Relaxed structures: KTbS2

Films of KTbS2 with (11-20) faces were cut to different thicknesses. Each has the bulk's composition, and bare surfaces. The in-plane lattice was held at the bulk's, and all atoms relaxed.

KTbS2 (R-3m), spin-polarized, relaxed in PBEsol:
{"group": "R-3m", "cell": {"a": 4.014, "c": 21.707}, "sites": [["K", "3a", 0, 0, 0], ["S", "6c", 0, 0, 0.2344], ["Tb", "3b", 0, 0, 0.5]]}

The (11-20) surface of KTbS2 (R-3m), 4.0 Å film, spin-polarized, relaxed in PBEsol:
8
Lattice="7.5977 0.0001 0 -2.1211 6.6215 0 0 0 15.0071" pbc="T T F"
K -1.061 3.311 6.361
S 1.709 1.454 6.458
S 3.767 5.167 6.458
Tb 3.799 0 7.105
Tb 2.738 3.311 7.902
S 4.828 1.857 8.55
S 0.649 4.765 8.55
K 0 0 8.646

The (11-20) surface of KTbS2 (R-3m), 8.0 Å film, spin-polarized, relaxed in PBEsol:
16
Lattice="7.5977 0.0001 0 -2.1211 6.6215 0 0 0 19.0212" pbc="T T F"
K -1.061 3.311 6.377
S 1.802 1.633 6.474
S 3.675 4.989 6.474
Tb 3.799 0 6.861
Tb 2.738 3.311 8.307
K 0 0 8.392
S 4.886 1.603 8.562
S 0.591 5.018 8.562
S 1.651 1.708 10.459
S 3.825 4.914 10.459
K -1.061 3.311 10.63
Tb 3.799 0 10.715
Tb 2.738 3.311 12.16
S 4.735 1.678 12.547
S 0.741 4.944 12.547
K 0 0 12.644
